Trigonal Sn4PbSi3 from first principles

Sn4PbSi3 was modelled from Sn4GeSi3 (R3m; itself made from Si by substitution) by replacing Ge by Pb.

How was it computed?
The geometry is from r2SCAN (our DFT code, 500 eV cutoff) under symmetry constraints. Values from PBEsol (our DFT code) and the machine-learned potential PET-OMat-S follow a separate relaxation.

Computing times, on virtual CPUs of a shared AMD EPYC server
Method | k-points | One run
r2SCAN (our DFT code) | 9×9×9 | 3.3 min on 1 CPU
PBEsol (our DFT code) | 9×9×9 | 2 min on 1 CPU
MS2 (VASP) | 9×9×9 | not given
HISS (our DFT code) | 7×7×7 | 83 s on 8 CPUs
HSE06 (our DFT code) | 7×7×7 | 80 s on 12 CPUs
PET-OMat-S | n/a | under 1 s on 1 CPU
One run is the wall time to compute the 8-atom cell from scratch, at fixed geometry with those k-points, plus any analysis of its bands, orbitals and charges, which differs between methods.

The density of states is a broadened average over interpolated bands, and can be 20% or more from the value at the Fermi level itself.

Where are the atoms?
{"space_group": "R3m (No. 160, hexagonal axes)", "abc_angstrom": [4.382, 4.382, 43.176], "angles": [90, 90, 120], "sites": [["Si", "3a", 0, 0, 0.3669], ["Si", "3a", 0, 0, 0.3125], ["Si", "3a", 0, 0, 0.6314], ["Pb", "3a", 0, 0, 0.0542], ["Sn", "3a", 0, 0, 0.8137], ["Sn", "3a", 0, 0, 0.1214], ["Sn", "3a", 0, 0, 0.5711], ["Sn", "3a", 0, 0, 0.8788]]}

What is known of its stability?
At 0 K, r2SCAN finds no imaginary vibration at the zone centre. In r2SCAN it is unstable against its elements.

What does the calculation predict?
Property | Method and value
Formation energy (eV/atom) | r2SCAN gives 0.232, PBEsol gives 0.230, PET-OMat-S gives 0.236
Volume per atom (Å³) | r2SCAN gives 29.91, PBEsol gives 29.52, PET-OMat-S gives 30.78
Bulk modulus (GPa) | PBEsol gives 49, PET-OMat-S gives 43
Density of states at E_F (states/eV per atom) | r2SCAN gives 0.11, PBEsol gives 0.16

It has no band gap in r2SCAN, and the states at the Fermi level are mainly Sn p, Si p and Si s. It has none in HISS or HSE06 either. The tight-binding model GFN1-xTB has no result, as it failed a test of convergence.